Crystal record: MoCo3Ni2Pt2 (I4mm)

This crystal was modelled from MoCo3Ni4 (I4/mmm) by making a 1 + 1 superlattice of Ni and Pt (001) planes. Under r2SCAN, the cell relaxed in another spin state than its last run found. The relaxed state has a net moment of 7.1 μB per cell, against 7.5, and lies 0.018 eV per cell lower. The last r2SCAN run on this cell left a force of 0.25 eV/Å and a stress of 1.4 GPa, so it isn't at rest in the electronic state that this run found.

How was it computed?
Structure relaxed by r2SCAN in the program VASP. Relaxed separately: PBEsol (VASP) and the machine-learned potential PET-OMat-S.

Computing times, on virtual CPUs of a shared AMD EPYC server
Method | k-points | One run
r2SCAN (VASP) | 11×11×11 | not given
r2SCAN (GPAW) | 11×11×11 | 71 min on 8 CPUs
PBEsol (VASP) | 11×11×11 | not given
TASK (VASP) | 11×11×11 | not given
PET-OMat-S | n/a | under 1 s on 1 CPU
PBEsol+DMFT (w2dynamics) | 10×10×10 | not given
One run is the wall time to compute the 8-atom cell from scratch, at fixed geometry with those k-points, plus any analysis of its bands, orbitals and charges, which differs between methods. DMFT's k-points and times are for primitive cells, which can have fewer atoms, and one run covers its bands and all the iterations of its loop.

r2SCAN tends to overstate a metal's moments. Bulk MoCo3Ni2Pt2 (1 + 1 superlattice) was computed with parallel spins. At its relaxed geometry under PBEsol, one antiparallel start ends about 155 meV per magnetic atom higher, and no other order was tried. That test may not hold for r2SCAN, which finds much larger moments.

Where are the atoms?
The crystal is tetragonal (I4mm). Its primitive cell in POSCAR format:
MoCo3Ni2Pt2
1.0
3.7214 0 0
0 3.7214 0
1.8607 1.8607 7.3203
Co Pt Ni Mo
3 2 2 1
Direct
0.508 0.508 0.9839
0.7391 0.7391 0.5217
0.2439 0.2439 0.5121
0.8739 0.3739 0.2522
0.3739 0.8739 0.2522
0.126 0.626 0.748
0.626 0.126 0.748
0.0091 0.0091 0.9819

What is known of its stability?
At 0 K, PET-OMat-S finds no imaginary vibration in a supercell of 32 atoms.

What does the calculation predict?
Property | Method and value
Formation energy (eV/atom) | r2SCAN gives −0.016, PBEsol gives −0.025, PET-OMat-S gives −0.030
Spin moment per atom (μB) | r2SCAN gives 0.93, PBEsol gives 0.52
Volume per atom (Å³) | r2SCAN gives 12.67, PBEsol gives 12.17, PET-OMat-S gives 12.66
Bulk modulus (GPa) | PET-OMat-S gives 190

It has no band gap in r2SCAN, and the states at the Fermi level are mainly Co d and Ni d. Dynamical mean-field theory (PBEsol+DMFT in w2dynamics; U = 7.3 eV and J = 0.88 eV on Co d; U = 3.2 eV and J = 0.53 eV on Mo d; U = 8.5 eV and J = 0.93 eV on Ni d) describes the paramagnet at 600 K. Such results depend on U and J. The paramagnet is a metal whose quasiparticles are damped, so its mass enhancement is rough. It has a mass enhancement of 3.5 and unscreened d moments of up to 1.5 μB.